Computed properties of Ag8In2SnPbSb4 (Cmmm)

This crystal was built from Au4InSnSb2 (Fmmm) by replacing 50% of the Sn by Pb in an ordered pattern, then replacing Au by Ag.

Structure relaxed by r2SCAN in our DFT code. Relaxed separately: the hybrid HSE06 (our DFT code) and PBEsol (our DFT code).

Computing times, on virtual CPUs of a shared AMD EPYC server
Method | k-points | One run
r2SCAN (our DFT code) | 5×5×4 | 74 s on 2 CPUs
r2SCAN (VASP) | 5×5×4 | not given
PBEsol (our DFT code) | 5×5×4 | 84 s on 1 CPU
r2SCAN+SOC (our DFT code) | 5×5×4 | 1.8 min on 8 CPUs
HSE06 (our DFT code) | 5×5×4 | 66 s on 12 CPUs
HSEsol (our DFT code) | 5×5×4 | 67 s on 12 CPUs
One run is the wall time to compute the 16-atom cell from scratch, at fixed geometry with those k-points, plus any analysis of its bands, orbitals and charges, which differs between methods.

The cell's proportions changed by 53% as it relaxed. A machine-learned potential finds that this structure, once disturbed, distorts and gains at least 79 meV per atom. HSE06 tends to make a metal's bands too wide and its moments too large, so a GGA is often nearer to measurement. The density of states is a broadened average over interpolated bands, and can be 20% or more from the value at the Fermi level itself.

Property | Method and value
Formation energy (eV/atom) | r2SCAN gives 0.169, HSE06 gives 0.157, PBEsol gives 0.139
Volume per atom (Å³) | r2SCAN gives 23.32, HSE06 gives 23.55, PBEsol gives 22.44
Density of states within 0.4 eV of E_F (states/eV per atom) | r2SCAN gives 0.34, HSE06 gives 0.30, PBEsol gives 0.34
Highest phonon at Γ (cm⁻¹) | PBEsol gives 146

It has no band gap in r2SCAN. It has none in HSE06 or HSEsol either. With 6×6×5 k-points in place of 5×5×4, r2SCAN gives a density of states within 0.4 eV of E_F of 0.44 states/eV per atom.

At 0 K, PBEsol finds it unstable, with imaginary vibration at the zone centre (down to 37i cm⁻¹). In r2SCAN it is unstable against its elements.

data_Ag8In2SnPbSb4
_symmetry_space_group_name_H-M 'Cmmm'
_symmetry_Int_Tables_number 65
_cell_length_a 6.356
_cell_length_b 11.873
_cell_length_c 9.891
_cell_angle_alpha 90
_cell_angle_beta 90
_cell_angle_gamma 90
loop_
_atom_site_label
_atom_site_fract_x
_atom_site_fract_y
_atom_site_fract_z
In1 0 0 0
In2 0 0.5 0.5
Pb1 0 0 0.5
Sn1 0 0.5 0
Sb1 0.25 0.25 0.2506
Ag1 0.2549 0 0.2458
Ag2 0 0.2531 0.5
Ag3 0 0.2542 0